Relaxed structures: Y5AgZn2

In Y5AgZn2, one Zn atom in 8 was replaced by Al or Cd. All runs used one cell of 32 atoms, in which the atoms and the lattice relaxed.

Y5AgZn2 (Fmmm), relaxed in r2SCAN+SOC:
{"group": "Fmmm", "cell": {"a": 10.428, "b": 10.428, "c": 15.312}, "sites": [["Ag", "8f", 0.25, 0.25, 0.25], ["Y", "8e", 0.25, 0.25, 0], ["Y", "16m", 0, 0.168, 0.149], ["Y", "16n", 0.1678, 0, 0.3509], ["Zn", "8g", 0.1202, 0, 0], ["Zn", "8h", 0, 0.1203, 0.5]]}

Y5AgZn2 (Fmmm), relaxed in HISS:
{"group": "Fmmm", "cell": {"a": 10.5, "b": 10.502, "c": 15.518}, "sites": [["Ag", "8f", 0.25, 0.25, 0.25], ["Y", "8e", 0.25, 0.25, 0], ["Y", "16m", 0, 0.1681, 0.1488], ["Y", "16n", 0.168, 0, 0.3512], ["Zn", "8g", 0.1203, 0, 0], ["Zn", "8h", 0, 0.1203, 0.5]]}

Al substituting for Zn in Y5AgZn2 (Fmmm), 1 in 8, relaxed in r2SCAN:
{"group": "Cmm2", "cell": {"a": 10.582, "b": 15.235, "c": 10.382}, "sites": [["Ag", "4c", 0.25, 0.25, 0.4996], ["Ag", "4c", 0.25, 0.25, 0.9988], ["Al", "2b", 0, 0.5, 0.1278], ["Y", "4d", 0.2398, 0, 0.9994], ["Y", "4d", 0.2493, 0, 0.5021], ["Y", "4e", 0, 0.1495, 0.4184], ["Y", "4e", 0, 0.1516, 0.0821], ["Y", "4e", 0, 0.3525, 0.582], ["Y", "4e", 0, 0.3539, 0.9185], ["Y", "8f", 0.1672, 0.1496, 0.7491], ["Y", "8f", 0.1681, 0.3525, 0.2495], ["Zn", "2a", 0, 0, 0.6275], ["Zn", "2a", 0, 0, 0.8669], ["Zn", "2b", 0, 0.5, 0.3746], ["Zn", "4d", 0.1176, 0, 0.2517], ["Zn", "4d", 0.1202, 0.5, 0.7517]]}

Al substituting for Zn in Y5AgZn2 (Fmmm), 1 in 8, relaxed in PBEsol:
{"group": "Cmm2", "cell": {"a": 10.413, "b": 15.088, "c": 10.206}, "sites": [["Ag", "4c", 0.25, 0.25, 0.4995], ["Ag", "4c", 0.25, 0.25, 0.9987], ["Al", "2b", 0, 0.5, 0.1273], ["Y", "4d", 0.24, 0, 0.9998], ["Y", "4d", 0.2494, 0.5, 0.5024], ["Y", "4e", 0, 0.1496, 0.4182], ["Y", "4e", 0, 0.1518, 0.0815], ["Y", "4e", 0, 0.351, 0.5821], ["Y", "4e", 0, 0.3525, 0.9186], ["Y", "8f", 0.1672, 0.1501, 0.7489], ["Y", "8f", 0.1682, 0.3513, 0.2495], ["Zn", "2a", 0, 0, 0.6258], ["Zn", "2a", 0, 0, 0.8673], ["Zn", "2b", 0, 0.5, 0.3753], ["Zn", "4d", 0.1188, 0, 0.2522], ["Zn", "4d", 0.1206, 0.5, 0.7524]]}

Al substituting for Zn in Y5AgZn2 (Fmmm), 1 in 8, relaxed in r2SCAN+SOC:
{"group": "Cmm2", "cell": {"a": 10.585, "b": 15.237, "c": 10.372}, "sites": [["Ag", "4c", 0.25, 0.25, 0.4995], ["Ag", "4c", 0.25, 0.25, 0.9987], ["Al", "2b", 0, 0.5, 0.1277], ["Y", "4d", 0.2396, 0, 0.9996], ["Y", "4d", 0.2493, 0, 0.5022], ["Y", "4e", 0, 0.1496, 0.4184], ["Y", "4e", 0, 0.1518, 0.0821], ["Y", "4e", 0, 0.3524, 0.582], ["Y", "4e", 0, 0.3538, 0.9184], ["Y", "8f", 0.1671, 0.1497, 0.7491], ["Y", "8f", 0.168, 0.3525, 0.2495], ["Zn", "2a", 0, 0, 0.6274], ["Zn", "2a", 0, 0, 0.8669], ["Zn", "2b", 0, 0.5, 0.3748], ["Zn", "4d", 0.1174, 0, 0.2518], ["Zn", "4d", 0.1201, 0.5, 0.7518]]}

Al substituting for Zn in Y5AgZn2 (Fmmm), 1 in 8, relaxed in HSE06:
{"group": "Cmm2", "cell": {"a": 10.631, "b": 15.4, "c": 10.414}, "sites": [["Ag", "4c", 0.25, 0.25, 0.4994], ["Ag", "4c", 0.25, 0.25, 0.9988], ["Al", "2b", 0, 0.5, 0.1254], ["Y", "4d", 0.2395, 0, 0.0001], ["Y", "4d", 0.2488, 0, 0.5022], ["Y", "4e", 0, 0.1508, 0.4187], ["Y", "4e", 0, 0.1524, 0.0818], ["Y", "4e", 0, 0.3525, 0.5819], ["Y", "4e", 0, 0.3543, 0.9194], ["Y", "8f", 0.1671, 0.1502, 0.7493], ["Y", "8f", 0.1675, 0.3529, 0.249], ["Zn", "2a", 0, 0, 0.6266], ["Zn", "2a", 0, 0, 0.8676], ["Zn", "2b", 0, 0.5, 0.3753], ["Zn", "4d", 0.1176, 0, 0.252], ["Zn", "4d", 0.1209, 0.5, 0.7516]]}

Cd substituting for Zn in Y5AgZn2 (Fmmm), 1 in 8, relaxed in r2SCAN:
{"group": "Cmm2", "cell": {"a": 10.462, "b": 15.353, "c": 10.479}, "sites": [["Ag", "4c", 0.25, 0.25, 0.0002], ["Ag", "4c", 0.25, 0.25, 0.5006], ["Cd", "2b", 0, 0.5, 0.1259], ["Y", "4d", 0.2419, 0, 0.996], ["Y", "4d", 0.2482, 0, 0.5014], ["Y", "4e", 0, 0.1487, 0.4186], ["Y", "4e", 0, 0.1498, 0.0844], ["Y", "4e", 0, 0.3481, 0.9136], ["Y", "4e", 0, 0.3512, 0.5812], ["Y", "8f", 0.1679, 0.1496, 0.7489], ["Y", "8f", 0.1705, 0.3499, 0.2527], ["Zn", "2a", 0, 0, 0.6294], ["Zn", "2a", 0, 0, 0.8661], ["Zn", "2b", 0, 0.5, 0.3785], ["Zn", "4d", 0.12, 0.5, 0.7508], ["Zn", "4d", 0.1206, 0, 0.2501]]}

Cd substituting for Zn in Y5AgZn2 (Fmmm), 1 in 8, relaxed in PBEsol:
{"group": "Cmm2", "cell": {"a": 10.298, "b": 15.167, "c": 10.317}, "sites": [["Ag", "4c", 0.25, 0.25, 0.0003], ["Ag", "4c", 0.25, 0.25, 0.5007], ["Cd", "2b", 0, 0.5, 0.125], ["Y", "4d", 0.242, 0, 0.9963], ["Y", "4d", 0.2484, 0, 0.5013], ["Y", "4e", 0, 0.1494, 0.4186], ["Y", "4e", 0, 0.1503, 0.0843], ["Y", "4e", 0, 0.3474, 0.9134], ["Y", "4e", 0, 0.3506, 0.5814], ["Y", "8f", 0.1679, 0.1501, 0.7489], ["Y", "8f", 0.1702, 0.3492, 0.2527], ["Zn", "2a", 0, 0, 0.6282], ["Zn", "2a", 0, 0, 0.8668], ["Zn", "2b", 0, 0.5, 0.3789], ["Zn", "4d", 0.121, 0.5, 0.7507], ["Zn", "4d", 0.1214, 0, 0.2502]]}

Cd substituting for Zn in Y5AgZn2 (Fmmm), 1 in 8, relaxed in r2SCAN+SOC:
{"group": "Cmm2", "cell": {"a": 10.456, "b": 15.354, "c": 10.475}, "sites": [["Ag", "4c", 0.25, 0.25, 0.0003], ["Ag", "4c", 0.25, 0.25, 0.5005], ["Cd", "2b", 0, 0.5, 0.1259], ["Y", "4d", 0.2419, 0, 0.996], ["Y", "4d", 0.2482, 0, 0.5014], ["Y", "4e", 0, 0.1487, 0.4187], ["Y", "4e", 0, 0.1498, 0.0844], ["Y", "4e", 0, 0.348, 0.9138], ["Y", "4e", 0, 0.3511, 0.5812], ["Y", "8f", 0.1679, 0.1496, 0.7489], ["Y", "8f", 0.1705, 0.3499, 0.2526], ["Zn", "2a", 0, 0, 0.6294], ["Zn", "2a", 0, 0, 0.866], ["Zn", "2b", 0, 0.5, 0.3785], ["Zn", "4d", 0.12, 0.5, 0.7508], ["Zn", "4d", 0.1206, 0, 0.2501]]}

Cd substituting for Zn in Y5AgZn2 (Fmmm), 1 in 8, relaxed in HSE06:
{"group": "Cmm2", "cell": {"a": 10.503, "b": 15.55, "c": 10.503}, "sites": [["Ag", "4c", 0.25, 0.25, 0.0003], ["Ag", "4c", 0.25, 0.25, 0.5004], ["Cd", "2b", 0, 0.5, 0.1258], ["Y", "4d", 0.2428, 0, 0.9964], ["Y", "4d", 0.2485, 0, 0.5013], ["Y", "4e", 0, 0.1493, 0.4191], ["Y", "4e", 0, 0.1501, 0.0839], ["Y", "4e", 0, 0.3477, 0.9145], ["Y", "4e", 0, 0.3504, 0.5808], ["Y", "8f", 0.1681, 0.1501, 0.7491], ["Y", "8f", 0.1705, 0.3494, 0.2522], ["Zn", "2a", 0, 0, 0.6283], ["Zn", "2a", 0, 0, 0.867], ["Zn", "2b", 0, 0.5, 0.3786], ["Zn", "4d", 0.1206, 0.5, 0.7507], ["Zn", "4d", 0.1212, 0, 0.2502]]}

Cd substituting for Zn in Y5AgZn2 (Fmmm), 1 in 8, relaxed in HISS:
{"group": "Cmm2", "cell": {"a": 10.539, "b": 15.552, "c": 10.54}, "sites": [["Ag", "4c", 0.25, 0.25, 0.0002], ["Ag", "4c", 0.25, 0.25, 0.5005], ["Cd", "2b", 0, 0.5, 0.126], ["Y", "4d", 0.2428, 0, 0.9964], ["Y", "4d", 0.2485, 0, 0.5014], ["Y", "4e", 0, 0.1486, 0.4189], ["Y", "4e", 0, 0.1495, 0.0841], ["Y", "4e", 0, 0.3484, 0.9141], ["Y", "4e", 0, 0.3512, 0.5809], ["Y", "8f", 0.1678, 0.1495, 0.7491], ["Y", "8f", 0.1703, 0.3502, 0.2523], ["Zn", "2a", 0, 0, 0.6291], ["Zn", "2a", 0, 0, 0.8666], ["Zn", "2b", 0, 0.5, 0.378], ["Zn", "4d", 0.12, 0.5, 0.7507], ["Zn", "4d", 0.1206, 0, 0.2502]]}
